Rb2InBiI6 (R-3)

This crystal was built from Cs2InBiI6 (R-3) by replacing Cs by Rb.

Structure relaxed by r2SCAN in our DFT code. Also run on that structure: the hybrid HSE06 (VASP). Relaxed separately: PBEsol (our DFT code).

Computing times, on virtual CPUs of a shared Intel Xeon server
Method | k-points | One run
r2SCAN (our DFT code) | 4×4×4 | 3.2 min on 2 CPUs
PBEsol (our DFT code) | 4×4×4 | 5.6 min on 1 CPU
MS-B86bl (VASP) | 4×4×4 | not given
HSE06 (VASP) | 2×2×2 | not given
revM06 (VASP) | 2×2×2 | not given
One run is the wall time to compute the 10-atom cell from scratch, at fixed geometry with those k-points, plus any analysis of its bands, orbitals and charges, which differs between methods.

Spin-orbit coupling is left out of the properties listed below, though the crystal holds Bi and I. The formation energy's elemental references include the I2 molecule.

The crystal is trigonal, R-3 (No. 148, hexagonal axes), with a = 8.931 Å, c = 21.123 Å. Its sites are In 3b (0, 0, 1/2); I 18f (0.0706, 0.3120, 0.0845); Rb 6c (0, 0, 0.2260); Bi 3a (0, 0, 0). Rb has 6 I at 3.74 to 3.92 Å; In has 6 I at 3.33 Å; Bi has 6 I at 3.10 Å.

Property | Method and value
Band gap (eV) | r2SCAN gives 1.21, HSE06 gives 1.46, PBEsol gives 0.72
Formation energy (eV/atom) | r2SCAN gives −1.155, PBEsol gives −1.052
Volume per atom (Å³) | r2SCAN gives 48.64, PBEsol gives 46.39
Bulk modulus (GPa) | PBEsol gives 13
Harmonic-mean electron mass (m_e) | r2SCAN gives 0.244
Harmonic-mean hole mass (m_e) | r2SCAN gives 0.17

In r2SCAN the gap is direct; the valence edge is mainly I p and In s. revM06 typically makes a semiconductor's gap 1.3 eV too wide. The hybrid revM06 in the program VASP disagrees on the band gap, giving 2.87 eV.

At 0 K, r2SCAN finds no imaginary vibration at the zone centre, though the machine-learned potential PET-MAD-S 1.6+D3(BJ) finds a vibration that is very soft or unstable.